Relaxed structures from a DFT study of interstitial Mg in ZrO2 (Pca21)

They can include metastable forms and reference structures, such as a clean host or a free molecule. Learned potentials proposed many of the starting structures, and made any amorphous part.

A periodic cell (MgO64Zr32, charge +2), relaxed in r2SCAN:
97
Lattice="10.5722 0 0 5.2861 -10.1442 0 5.2861 0 -10.1948" pbc="T T T"
Zr 10.706 -8.938 -10.157
Zr 8.085 -1.335 -10.167
Mg 13.734 -8.73 -9.982
O 12.368 -9.975 -9.053
O 14.901 -9.978 -8.978
O 20.083 -10.036 -8.874
O 11.976 -5.232 -8.92
O 17.27 -5.228 -8.924
O 9.339 -4.863 -8.923
O 14.626 -4.896 -8.934
O 12.192 -0.14 -8.916
O 13.854 -7.333 -8.529
O 6.079 -2.767 -8.498
O 16.656 -7.917 -8.409
O 8.655 -7.276 -8.426
O 11.305 -2.855 -8.412
O 8.659 -2.202 -8.378
O 13.954 -2.245 -8.367
O 11.255 -7.921 -8.287
Zr 15.678 -6.287 -7.708
Zr 7.759 -3.906 -7.654
Zr 10.441 -1.192 -7.657
Zr 18.406 -8.928 -7.591
Zr 10.379 -6.248 -7.645
Zr 13.028 -3.888 -7.631
Zr 5.106 -1.262 -7.561
Zr 13.048 -8.803 -7.331
O 14.398 -10.039 -6.369
O 6.454 -5.299 -6.391
O 11.767 -5.28 -6.36
O 9.098 -4.903 -6.361
O 14.429 -4.918 -6.381
O 11.761 -0.191 -6.38
O 6.458 -0.145 -6.399
O 9.098 -10.007 -6.32
O 14.939 -7.424 -6.047
O 9.776 -7.311 -5.854
O 7.144 -2.883 -5.882
O 17.714 -7.952 -5.826
O 12.465 -2.912 -5.832
O 4.523 -2.238 -5.822
O 9.825 -2.24 -5.847
O 12.381 -7.922 -5.641
Zr 10.632 -8.982 -5.052
Zr 15.972 -8.987 -5.144
Zr 8.057 -6.268 -5.094
Zr 13.361 -6.205 -5.069
Zr 5.425 -3.933 -5.104
Zr 10.682 -3.914 -5.089
Zr 8.062 -1.24 -5.108
Zr 13.319 -1.234 -5.088
O 6.663 -0.223 -3.856
O 11.935 -0.22 -3.852
O 9.283 -9.99 -3.796
O 14.609 -9.974 -3.84
O 6.681 -5.261 -3.832
O 11.953 -5.302 -3.81
O 9.325 -4.928 -3.818
O 14.617 -4.913 -3.831
O 5.962 -7.955 -3.358
O 8.626 -7.301 -3.295
O 13.94 -7.282 -3.317
O 5.981 -2.877 -3.298
O 11.264 -2.896 -3.291
O 3.336 -2.22 -3.28
O 8.629 -2.199 -3.303
O 11.231 -8.032 -3.199
Zr 7.695 -8.995 -2.64
Zr 13.078 -9.005 -2.624
Zr 7.745 -3.872 -2.589
Zr 13.022 -3.92 -2.582
Zr 5.097 -1.198 -2.557
Zr 10.409 -1.181 -2.556
Zr 5.117 -6.284 -2.541
Zr 10.387 -6.317 -2.536
O 14.434 -9.949 -1.261
O 11.775 -5.304 -1.27
O 6.488 -5.213 -1.298
O 3.854 -4.873 -1.289
O 9.167 -4.872 -1.308
O 6.573 -0.258 -1.304
O 1.176 -0.156 -1.279
O 9.065 -9.946 -1.248
O 12.61 -7.93 -0.804
O 7.153 -7.822 -0.834
O 12.494 -2.935 -0.781
O 9.882 -2.213 -0.763
O 4.599 -7.227 -0.719
O 7.243 -2.911 -0.726
O 4.576 -2.185 -0.745
O 9.809 -7.359 -0.644
Zr 8.038 -6.057 -0.057
Zr 11.059 -8.992 -0.017
Zr 13.395 -6.216 -0.013
Zr 5.437 -3.87 -0.013
Zr 10.74 -3.906 -0.032
Zr 8.162 -1.238 -0.005

A periodic cell (MgO64Zr32), relaxed in r2SCAN:
97
Lattice="10.5722 0 0 5.2861 -10.1442 0 5.2861 0 -10.1948" pbc="T T T"
Zr 18.715 -6.222 -10.187
Zr 16.073 -3.871 -10.186
Zr 10.69 -3.798 -10.182
Zr 10.87 -8.963 -10.093
Mg 13.785 -8.529 -10.094
Zr 8.044 -1.133 -10.147
O 14.695 -9.913 -8.94
O 19.908 -9.948 -8.899
O 17.272 -5.288 -8.921
O 11.955 -5.214 -8.904
O 9.34 -4.864 -8.912
O 14.601 -4.846 -8.933
O 12.046 -0.199 -8.921
O 6.581 -0.467 -8.758
O 13.866 -7.277 -8.504
O 16.629 -7.967 -8.377
O 8.632 -7.239 -8.358
O 8.641 -2.21 -8.364
O 13.909 -2.203 -8.358
O 11.225 -7.976 -8.287
O 5.953 -2.985 -8.31
O 11.273 -2.863 -8.35
Zr 15.654 -6.29 -7.71
Zr 12.938 -9.041 -7.624
Zr 18.397 -8.962 -7.621
Zr 10.393 -6.247 -7.63
Zr 7.742 -3.899 -7.637
Zr 13.035 -3.871 -7.611
Zr 5.077 -1.226 -7.609
Zr 10.394 -1.175 -7.649
O 14.413 -10 -6.381
O 6.481 -5.312 -6.373
O 11.78 -5.266 -6.35
O 9.137 -4.895 -6.363
O 14.426 -4.911 -6.377
O 11.791 -0.204 -6.396
O 9.148 -9.986 -6.337
O 6.469 -0.21 -6.288
O 15.108 -7.309 -5.927
O 7.232 -7.99 -5.794
O 12.478 -7.952 -5.776
O 9.845 -7.274 -5.827
O 7.219 -2.92 -5.789
O 12.498 -2.902 -5.798
O 4.55 -2.241 -5.78
O 9.86 -2.207 -5.822
Zr 15.995 -8.977 -5.172
Zr 10.735 -8.943 -5.065
Zr 8.083 -6.259 -5.108
Zr 13.383 -6.268 -5.093
Zr 5.442 -3.938 -5.099
Zr 10.715 -3.898 -5.082
Zr 8.08 -1.202 -5.098
Zr 13.374 -1.214 -5.095
O 11.967 -0.213 -3.861
O 9.331 -9.967 -3.816
O 14.651 -9.958 -3.844
O 6.725 -5.26 -3.803
O 11.995 -5.28 -3.806
O 9.352 -4.896 -3.819
O 14.656 -4.907 -3.804
O 6.714 -0.188 -3.799
O 5.99 -7.948 -3.378
O 8.69 -7.278 -3.317
O 13.962 -7.269 -3.285
O 5.992 -2.851 -3.275
O 11.277 -2.892 -3.264
O 3.349 -2.184 -3.25
O 8.652 -2.163 -3.261
O 11.3 -7.975 -3.214
Zr 7.727 -8.949 -2.694
Zr 13.133 -8.993 -2.593
Zr 7.753 -3.835 -2.585
Zr 5.16 -6.296 -2.496
Zr 10.422 -6.27 -2.535
Zr 13.045 -3.893 -2.547
Zr 5.112 -1.165 -2.548
Zr 10.441 -1.163 -2.544
O 14.488 -9.959 -1.29
O 9.178 -9.807 -1.263
O 11.814 -5.28 -1.259
O 6.47 -5.119 -1.28
O 3.868 -4.848 -1.26
O 9.186 -4.813 -1.309
O 6.605 -0.234 -1.288
O 1.276 -0.144 -1.306
O 7.189 -7.67 -0.969
O 12.596 -7.947 -0.757
O 4.613 -7.239 -0.693
O 1.932 -2.87 -0.732
O 7.244 -2.878 -0.693
O 9.911 -2.17 -0.703
O 4.577 -2.098 -0.714
O 9.869 -7.264 -0.634
Zr 11.038 -8.991 -0.018
Zr 8.034 -5.953 -0.046
Zr 8.17 -1.188 -0.015

A periodic cell (MgO64Zr32, atomic moments summing to 1.4 μB), relaxed in r2SCAN:
97
Lattice="10.5722 0 0 5.2861 -10.1442 0 5.2861 0 -10.1948" pbc="T T T"
Zr 10.713 -3.821 -10.179
Zr 8.06 -1.22 -10.17
Zr 13.429 -1.161 -10.191
Zr 16.446 -8.961 -10.099
Zr 10.771 -8.928 -10.135
Mg 13.907 -8.56 -10.095
O 19.932 -9.973 -8.903
O 14.664 -9.938 -8.93
O 17.264 -5.28 -8.925
O 11.964 -5.235 -8.906
O 9.337 -4.865 -8.918
O 14.605 -4.853 -8.932
O 6.648 -0.351 -8.829
O 12.002 -0.333 -8.819
O 13.882 -7.294 -8.509
O 8.65 -7.255 -8.405
O 8.637 -2.221 -8.378
O 13.934 -2.215 -8.352
O 11.239 -7.975 -8.316
O 16.627 -7.953 -8.304
O 5.986 -2.941 -8.348
O 11.256 -2.908 -8.327
Zr 15.66 -6.264 -7.689
Zr 12.977 -9.007 -7.587
Zr 18.377 -8.974 -7.638
Zr 10.386 -6.257 -7.645
Zr 7.753 -3.913 -7.639
Zr 13.029 -3.862 -7.613
Zr 5.114 -1.214 -7.632
Zr 10.39 -1.18 -7.639
O 9.154 -9.994 -6.352
O 14.42 -10.001 -6.36
O 6.481 -5.296 -6.373
O 11.777 -5.273 -6.355
O 9.134 -4.902 -6.362
O 14.431 -4.906 -6.385
O 6.483 -0.21 -6.317
O 11.784 -0.204 -6.346
O 15.098 -7.31 -5.927
O 7.232 -7.984 -5.773
O 12.473 -7.953 -5.788
O 9.834 -7.283 -5.844
O 7.219 -2.911 -5.805
O 12.504 -2.909 -5.787
O 4.561 -2.227 -5.801
O 9.852 -2.217 -5.808
Zr 10.718 -8.959 -5.087
Zr 16.002 -8.965 -5.146
Zr 8.086 -6.266 -5.093
Zr 13.372 -6.256 -5.109
Zr 5.445 -3.91 -5.104
Zr 10.71 -3.908 -5.081
Zr 8.085 -1.205 -5.088
Zr 13.375 -1.206 -5.098
O 9.331 -9.957 -3.819
O 14.647 -9.96 -3.83
O 6.709 -5.252 -3.811
O 11.995 -5.279 -3.811
O 9.352 -4.901 -3.81
O 14.64 -4.889 -3.827
O 6.701 -0.193 -3.809
O 11.97 -0.216 -3.827
O 11.284 -7.971 -3.275
O 5.986 -7.946 -3.336
O 8.667 -7.268 -3.286
O 13.969 -7.265 -3.327
O 11.273 -2.884 -3.261
O 5.989 -2.849 -3.27
O 3.356 -2.178 -3.253
O 8.648 -2.162 -3.253
Zr 7.729 -8.963 -2.667
Zr 13.102 -8.965 -2.605
Zr 13.041 -3.889 -2.573
Zr 7.751 -3.839 -2.576
Zr 5.139 -6.262 -2.537
Zr 10.43 -6.293 -2.516
Zr 5.115 -1.151 -2.534
Zr 10.431 -1.158 -2.532
O 9.088 -9.904 -1.274
O 14.477 -9.916 -1.275
O 6.487 -5.163 -1.283
O 11.797 -5.226 -1.273
O 3.871 -4.84 -1.282
O 9.177 -4.808 -1.301
O 6.605 -0.22 -1.276
O 1.24 -0.129 -1.255
O 7.206 -7.761 -0.866
O 12.581 -7.826 -0.891
O 9.886 -7.25 -0.653
O 4.616 -7.217 -0.72
O 1.933 -2.877 -0.74
O 7.241 -2.885 -0.686
O 9.899 -2.155 -0.701
O 4.586 -2.13 -0.709
Zr 13.416 -6.2 -0.014
Zr 8.047 -5.992 -0.042
Zr 10.753 -3.871 -0.003

A periodic cell (MgO64Zr32, charge -2), relaxed in r2SCAN:
97
Lattice="10.5722 0 0 5.2861 -10.1442 0 5.2861 0 -10.1948" pbc="T T T"
Zr 10.583 -8.91 -10.192
Zr 16.147 -8.917 -10.186
Zr 13.36 -1.223 -10.166
Mg 13.411 -9.135 -9.875
Zr 7.968 -1.773 -9.784
O 6.741 -0.154 -9.06
O 9.505 -0.068 -9.028
O 19.938 -9.947 -8.889
O 17.135 -5.408 -8.891
O 12.004 -5.292 -8.944
O 9.397 -4.955 -8.905
O 14.577 -4.896 -8.94
O 12.091 -0.155 -8.886
O 14.024 -7.562 -8.75
O 6.103 -2.729 -8.489
O 8.682 -7.281 -8.393
O 11.315 -2.873 -8.425
O 11.346 -7.974 -8.252
O 16.579 -8 -8.318
O 13.98 -2.191 -8.334
O 8.724 -2.259 -7.963
Zr 15.571 -6.287 -7.66
Zr 7.731 -4.016 -7.687
Zr 13.06 -3.904 -7.672
Zr 5.203 -1.074 -7.659
Zr 18.36 -8.924 -7.627
Zr 10.458 -6.282 -7.62
Zr 10.472 -1.18 -7.622
Zr 13.15 -8.492 -7.115
O 14.482 -9.97 -6.351
O 9.168 -9.933 -6.355
O 6.465 -5.315 -6.365
O 11.756 -5.175 -6.366
O 9.136 -4.917 -6.373
O 14.522 -4.764 -6.373
O 11.842 -0.194 -6.363
O 6.542 -0.084 -6.35
O 15.004 -7.433 -5.958
O 12.519 -2.882 -5.855
O 7.209 -7.966 -5.798
O 9.876 -7.267 -5.772
O 7.209 -2.895 -5.784
O 4.641 -2.118 -5.838
O 9.92 -2.116 -5.7
O 12.449 -8.013 -5.277
Zr 16.019 -9.032 -5.102
Zr 8.063 -6.245 -5.101
Zr 13.357 -6.174 -5.146
Zr 5.45 -3.851 -5.105
Zr 10.668 -3.877 -5.117
Zr 8.092 -1.189 -5.107
Zr 13.39 -1.214 -5.144
Zr 10.661 -9.01 -4.998
O 14.622 -4.881 -3.852
O 9.275 -9.986 -3.789
O 14.623 -9.943 -3.781
O 11.919 -5.275 -3.834
O 6.684 -5.222 -3.837
O 9.297 -4.871 -3.841
O 6.648 -0.248 -3.782
O 11.981 -0.227 -3.846
O 5.972 -7.892 -3.375
O 11.236 -2.893 -3.374
O 8.599 -7.235 -3.267
O 3.357 -2.222 -3.349
O 13.908 -7.227 -3.207
O 5.944 -2.867 -3.205
O 8.61 -2.164 -3.249
O 11.158 -8.053 -3.072
Zr 7.697 -8.967 -2.617
Zr 13.027 -8.951 -2.582
Zr 10.389 -6.255 -2.565
Zr 5.086 -6.238 -2.586
Zr 7.736 -3.852 -2.583
Zr 12.996 -3.882 -2.64
Zr 5.031 -1.17 -2.464
Zr 10.429 -1.234 -2.481
O 6.293 -10.049 -1.389
O 9.11 -9.771 -1.271
O 6.508 -5.249 -1.307
O 11.836 -5.243 -1.286
O 3.85 -4.822 -1.305
O 9.181 -4.822 -1.321
O 14.322 -9.95 -1.227
O 6.464 -0.227 -1.221
O 12.237 -2.651 -1.112
O 7.169 -7.862 -0.751
O 12.554 -7.937 -0.691
O 4.573 -7.186 -0.728
O 9.9 -7.191 -0.738
O 7.186 -2.901 -0.718
O 4.451 -2.246 -0.688
O 9.807 -2.183 -0.693
Zr 8.118 -6.145 -0.098
Zr 13.373 -6.159 -0.006
Zr 5.44 -3.92 -0.023
Zr 10.834 -3.889 0.001

A periodic cell (MgO64Zr32, charge -1, atomic moments summing to 0.7 μB), relaxed in r2SCAN:
97
Lattice="10.5722 0 0 5.2861 -10.1442 0 5.2861 0 -10.1948" pbc="T T T"
Zr 10.598 -8.901 -10.184
Zr 13.376 -1.22 -10.18
Mg 13.45 -9.062 -9.886
Zr 7.961 -1.741 -9.785
O 14.786 -10.14 -8.99
O 6.79 -0.085 -9.004
O 19.946 -9.948 -8.891
O 17.162 -5.395 -8.887
O 12.006 -5.269 -8.928
O 9.394 -4.952 -8.905
O 14.605 -4.883 -8.935
O 12.094 -0.159 -8.891
O 13.948 -7.46 -8.663
O 6.113 -2.698 -8.509
O 8.666 -7.285 -8.405
O 11.307 -2.869 -8.405
O 16.58 -7.994 -8.347
O 13.979 -2.188 -8.345
O 11.316 -7.96 -8.239
O 8.723 -2.228 -7.972
Zr 15.636 -6.284 -7.702
Zr 7.743 -3.987 -7.698
Zr 13.06 -3.872 -7.673
Zr 5.2 -1.073 -7.657
Zr 18.36 -8.928 -7.626
Zr 10.427 -6.279 -7.62
Zr 10.467 -1.173 -7.616
Zr 13.125 -8.584 -7.12
O 6.455 -5.307 -6.372
O 11.783 -5.245 -6.373
O 9.133 -4.916 -6.371
O 14.478 -4.86 -6.401
O 11.828 -0.192 -6.355
O 14.467 -9.997 -6.328
O 9.155 -9.946 -6.349
O 6.529 -0.109 -6.331
O 14.942 -7.46 -6.028
O 12.52 -2.905 -5.853
O 4.615 -2.16 -5.869
O 7.173 -7.95 -5.813
O 9.836 -7.282 -5.781
O 7.202 -2.909 -5.79
O 9.918 -2.147 -5.701
O 12.412 -7.997 -5.34
Zr 16.012 -9.02 -5.099
Zr 8.062 -6.249 -5.093
Zr 13.361 -6.191 -5.111
Zr 5.441 -3.86 -5.113
Zr 10.681 -3.903 -5.123
Zr 8.094 -1.224 -5.084
Zr 13.381 -1.219 -5.138
Zr 10.644 -9.005 -4.994
O 14.619 -4.896 -3.864
O 9.274 -9.998 -3.789
O 14.633 -9.952 -3.779
O 11.933 -5.286 -3.827
O 6.683 -5.228 -3.83
O 9.307 -4.884 -3.834
O 6.652 -0.241 -3.783
O 11.979 -0.225 -3.842
O 5.974 -7.895 -3.377
O 11.237 -2.897 -3.381
O 3.367 -2.229 -3.358
O 8.604 -7.248 -3.266
O 13.921 -7.24 -3.243
O 5.948 -2.869 -3.226
O 8.614 -2.166 -3.234
O 11.171 -8.046 -3.084
Zr 7.699 -8.975 -2.61
Zr 13.041 -8.967 -2.586
Zr 5.101 -6.238 -2.576
Zr 7.738 -3.856 -2.575
Zr 12.992 -3.87 -2.63
Zr 10.385 -6.265 -2.542
Zr 5.038 -1.178 -2.47
Zr 10.443 -1.23 -2.481
O 6.327 -10.069 -1.357
O 9.137 -9.766 -1.27
O 6.498 -5.235 -1.298
O 11.83 -5.245 -1.281
O 3.852 -4.816 -1.312
O 9.18 -4.824 -1.312
O 14.348 -9.941 -1.228
O 6.496 -0.24 -1.238
O 12.251 -2.651 -1.113
O 7.164 -7.838 -0.76
O 12.56 -7.934 -0.717
O 4.573 -7.184 -0.733
O 9.88 -7.211 -0.692
O 7.184 -2.898 -0.712
O 4.455 -2.22 -0.676
O 9.817 -2.183 -0.696
Zr 8.1 -6.119 -0.076
Zr 10.893 -8.944 -0.018
Zr 13.378 -6.157 -0.016
Zr 5.429 -3.897 -0.013
Zr 10.837 -3.876 -0.004

A periodic cell (MgO64Zr32, charge +1, atomic moments summing to 0.7 μB), relaxed in r2SCAN:
97
Lattice="10.5722 0 0 5.2861 -10.1442 0 5.2861 0 -10.1948" pbc="T T T"
Zr 18.703 -6.21 -10.194
Zr 10.704 -3.822 -10.184
Zr 8.06 -1.234 -10.165
Zr 10.765 -8.935 -10.134
Mg 13.812 -8.555 -10.054
O 19.931 -9.952 -8.898
O 14.684 -9.913 -8.94
O 17.27 -5.271 -8.922
O 11.962 -5.205 -8.905
O 9.341 -4.867 -8.917
O 14.608 -4.849 -8.932
O 12.058 -0.189 -8.913
O 6.662 -0.328 -8.83
O 13.864 -7.279 -8.493
O 16.633 -7.958 -8.379
O 8.639 -7.25 -8.376
O 5.991 -2.925 -8.356
O 11.281 -2.851 -8.358
O 8.645 -2.207 -8.38
O 13.93 -2.192 -8.354
O 11.235 -7.962 -8.322
Zr 15.663 -6.285 -7.701
Zr 18.397 -8.952 -7.606
Zr 10.396 -6.252 -7.634
Zr 7.752 -3.906 -7.637
Zr 13.039 -3.856 -7.609
Zr 5.119 -1.202 -7.631
Zr 10.398 -1.17 -7.645
Zr 12.969 -8.99 -7.55
O 14.418 -10.003 -6.361
O 6.481 -5.3 -6.381
O 11.784 -5.266 -6.357
O 9.135 -4.897 -6.363
O 14.432 -4.904 -6.383
O 11.789 -0.199 -6.383
O 9.151 -9.98 -6.338
O 6.472 -0.201 -6.308
O 15.094 -7.319 -5.933
O 7.222 -7.982 -5.79
O 12.464 -7.949 -5.757
O 9.838 -7.278 -5.829
O 7.217 -2.914 -5.806
O 12.501 -2.902 -5.792
O 4.562 -2.225 -5.807
O 9.856 -2.211 -5.83
Zr 10.713 -8.951 -5.059
Zr 15.998 -8.974 -5.148
Zr 8.081 -6.256 -5.101
Zr 13.377 -6.249 -5.102
Zr 5.44 -3.92 -5.111
Zr 10.712 -3.902 -5.088
Zr 8.083 -1.211 -5.088
Zr 13.38 -1.212 -5.098
O 9.327 -9.965 -3.803
O 14.649 -9.962 -3.828
O 6.707 -5.259 -3.814
O 11.983 -5.287 -3.811
O 9.344 -4.897 -3.818
O 14.639 -4.899 -3.822
O 6.707 -0.192 -3.806
O 11.97 -0.216 -3.841
O 5.986 -7.948 -3.346
O 8.669 -7.275 -3.295
O 13.955 -7.265 -3.299
O 5.997 -2.854 -3.279
O 11.276 -2.894 -3.26
O 3.354 -2.19 -3.253
O 8.656 -2.167 -3.255
O 11.285 -7.987 -3.206
Zr 7.723 -8.957 -2.67
Zr 13.12 -8.985 -2.601
Zr 13.044 -3.905 -2.573
Zr 7.754 -3.85 -2.59
Zr 5.116 -1.175 -2.553
Zr 5.139 -6.271 -2.53
Zr 10.414 -6.28 -2.537
Zr 10.442 -1.169 -2.538
O 14.482 -9.943 -1.271
O 11.807 -5.283 -1.264
O 6.481 -5.158 -1.283
O 3.869 -4.846 -1.272
O 9.184 -4.826 -1.305
O 6.601 -0.241 -1.287
O 1.264 -0.128 -1.263
O 9.138 -9.851 -1.236
O 7.179 -7.741 -0.878
O 12.597 -7.942 -0.763
O 4.596 -7.23 -0.715
O 1.941 -2.895 -0.741
O 7.252 -2.896 -0.694
O 9.916 -2.168 -0.7
O 4.587 -2.119 -0.713
O 9.858 -7.286 -0.632
Zr 11.059 -8.987 -0.014
Zr 8.034 -5.976 -0.037
Zr 10.767 -3.887 0.001
Zr 8.162 -1.207 -0.008

A periodic cell (MgO64Zr32), relaxed in r2SCAN:
97
Lattice="10.5722 0 0 5.2861 -10.1442 0 5.2861 0 -10.1948" pbc="T T T"
Zr 10.72 -8.913 -10.182
Zr 13.403 -6.282 -10.18
Zr 16.022 -3.903 -10.175
Zr 13.389 -1.228 -10.047
O 19.912 -9.932 -8.953
O 14.636 -9.961 -8.917
O 12.002 -5.253 -8.925
O 17.291 -5.27 -8.887
O 9.375 -4.869 -8.92
O 14.64 -4.882 -8.889
O 11.99 -0.153 -8.941
O 6.686 -0.142 -8.935
O 11.373 -2.838 -8.467
O 11.291 -7.916 -8.408
O 16.568 -7.934 -8.367
O 13.934 -7.253 -8.373
O 8.662 -7.245 -8.392
O 6.009 -2.874 -8.363
O 8.632 -2.175 -8.265
O 13.965 -2.188 -8.336
Zr 13.065 -8.949 -7.679
Zr 18.329 -8.921 -7.677
Zr 10.415 -1.189 -7.709
Zr 5.18 -1.149 -7.691
Zr 10.413 -6.245 -7.637
Zr 15.723 -6.24 -7.615
Zr 7.745 -3.869 -7.614
Zr 13.064 -3.912 -7.643
O 9.19 -9.907 -6.413
O 14.477 -9.912 -6.407
O 11.796 -5.242 -6.381
O 9.157 -4.884 -6.365
O 6.548 -0.181 -6.391
O 11.807 -0.176 -6.419
O 6.482 -5.219 -6.334
O 14.426 -4.855 -6.341
O 12.492 -7.934 -5.858
O 12.468 -2.855 -5.914
O 4.622 -2.138 -5.931
O 7.229 -7.947 -5.848
O 9.877 -7.27 -5.813
O 15.15 -7.261 -5.829
O 7.219 -2.874 -5.771
O 9.906 -2.179 -5.848
Zr 8.165 -1.152 -5.224
Zr 13.385 -1.161 -5.226
Zr 10.765 -8.985 -5.088
Zr 16.026 -8.974 -5.128
Zr 8.095 -6.267 -5.127
Zr 13.384 -6.237 -5.114
Zr 10.76 -3.878 -5.103
Zr 5.382 -3.779 -5.029
O 6.913 -0.106 -3.882
O 9.278 -9.954 -3.829
O 14.728 -9.998 -3.846
O 6.702 -5.284 -3.834
O 12 -5.254 -3.829
O 14.67 -4.952 -3.812
O 9.371 -4.909 -3.834
O 12.023 -0.23 -3.849
O 3.431 -2.468 -3.698
O 5.984 -7.954 -3.315
O 11.269 -7.959 -3.283
O 13.936 -7.254 -3.325
O 8.618 -7.236 -3.263
O 11.283 -2.895 -3.257
O 8.653 -2.271 -3.327
O 5.981 -2.854 -3.171
Zr 7.71 -8.938 -2.574
Zr 5.129 -6.253 -2.573
Zr 10.427 -6.269 -2.558
Zr 7.816 -4.085 -2.595
Zr 13.066 -8.833 -2.522
Zr 13.026 -3.842 -2.494
Mg 7.16 -1.46 -2.49
Zr 10.438 -1.186 -2.549
Zr 4.53 -1.273 -2.407
O 14.237 -10.134 -1.352
O 6.539 -5.258 -1.282
O 11.8 -5.309 -1.268
O 3.894 -4.879 -1.27
O 9.165 -4.895 -1.265
O 6.334 -0.187 -1.342
O 1.109 -0.102 -1.283
O 9.067 -9.807 -1.192
O 7.28 -2.788 -0.892
O 4.493 -7.323 -0.819
O 7.167 -7.895 -0.741
O 12.49 -7.948 -0.715
O 9.868 -7.238 -0.725
O 9.915 -2.185 -0.671
O 1.928 -3.013 -0.615
O 4.592 -2.19 -0.523
Zr 10.7 -8.972 -0.032
Zr 13.367 -6.216 -0.002
Zr 5.477 -3.906 -0.002
Zr 2.752 -1.216 -0.037

A periodic cell (MgO64Zr32), relaxed in r2SCAN:
97
Lattice="10.5722 0 0 5.2861 -10.1442 0 5.2861 0 -10.1948" pbc="T T T"
Zr 10.732 -9.011 -10.185
Zr 16.059 -8.952 -10.168
Zr 8.129 -1.173 -10.185
Zr 13.389 -1.175 -10.158
Zr 13.391 -6.336 -10.149
Zr 10.739 -3.833 -10.017
O 11.991 -5.293 -8.964
O 14.652 -9.973 -8.908
O 19.944 -9.954 -8.87
O 17.287 -5.262 -8.909
O 9.353 -4.935 -8.928
O 14.637 -4.942 -8.922
O 6.739 -0.216 -8.905
O 12.006 -0.202 -8.875
O 8.755 -2.255 -8.465
O 11.324 -7.98 -8.385
O 16.59 -7.977 -8.362
O 8.649 -7.295 -8.352
O 13.951 -7.315 -8.384
O 13.954 -2.215 -8.35
O 6.001 -2.91 -8.261
O 11.339 -2.892 -8.308
Zr 10.408 -6.309 -7.669
Zr 15.727 -6.284 -7.659
Zr 7.783 -3.892 -7.696
Zr 13.121 -3.94 -7.685
Zr 13.062 -8.992 -7.618
Zr 18.377 -8.988 -7.595
Zr 5.111 -1.214 -7.599
Zr 10.431 -1.167 -7.624
O 14.448 -9.99 -6.364
O 6.564 -5.315 -6.401
O 11.848 -5.329 -6.41
O 9.179 -4.907 -6.409
O 14.491 -4.906 -6.381
O 6.522 -0.201 -6.351
O 9.134 -10.014 -6.317
O 11.793 -0.234 -6.323
O 12.572 -2.959 -5.922
O 9.834 -2.232 -5.902
O 7.23 -7.967 -5.814
O 12.532 -7.962 -5.799
O 9.885 -7.284 -5.841
O 15.151 -7.296 -5.84
O 7.275 -2.906 -5.84
O 4.586 -2.214 -5.76
Zr 5.535 -3.932 -5.211
Zr 10.757 -3.927 -5.219
Zr 10.744 -8.964 -5.112
Zr 16.037 -8.998 -5.097
Zr 8.11 -6.252 -5.118
Zr 13.421 -6.246 -5.079
Zr 8.128 -1.21 -5.081
Zr 13.314 -1.32 -5.002
O 14.849 -4.979 -3.871
O 14.655 -9.981 -3.814
O 9.355 -9.95 -3.818
O 11.935 -5.27 -3.82
O 6.813 -5.232 -3.841
O 9.395 -4.853 -3.837
O 6.736 -0.174 -3.823
O 12.042 -0.128 -3.796
O 11.396 -2.6 -3.712
O 6.016 -7.975 -3.313
O 11.271 -7.988 -3.254
O 8.639 -7.274 -3.305
O 13.921 -7.272 -3.271
O 6.026 -2.803 -3.328
O 3.36 -2.257 -3.152
O 8.655 -2.19 -3.236
Zr 7.784 -8.972 -2.564
Zr 10.363 -6.289 -2.56
Zr 5.182 -1.003 -2.584
Zr 13.079 -8.965 -2.549
Zr 5.136 -6.402 -2.508
Zr 7.801 -3.898 -2.535
Mg 4.567 -3.651 -2.456
Zr 10.404 -1.267 -2.465
Zr 12.455 -3.803 -2.387
O 6.239 -5.013 -1.388
O 9.19 -9.965 -1.267
O 14.458 -9.917 -1.255
O 9.019 -4.994 -1.264
O 3.651 -4.894 -1.334
O 1.265 -0.192 -1.254
O 6.533 -0.189 -1.255
O 11.7 -5.415 -1.183
O 4.648 -2.285 -0.878
O 7.134 -7.883 -0.817
O 12.518 -7.989 -0.717
O 4.569 -7.272 -0.697
O 9.825 -7.338 -0.724
O 7.286 -2.893 -0.644
O 9.873 -2.056 -0.582
O 1.951 -2.877 -0.513
Zr 13.341 -6.254 -0.021
Zr 10.689 -3.863 -0.036
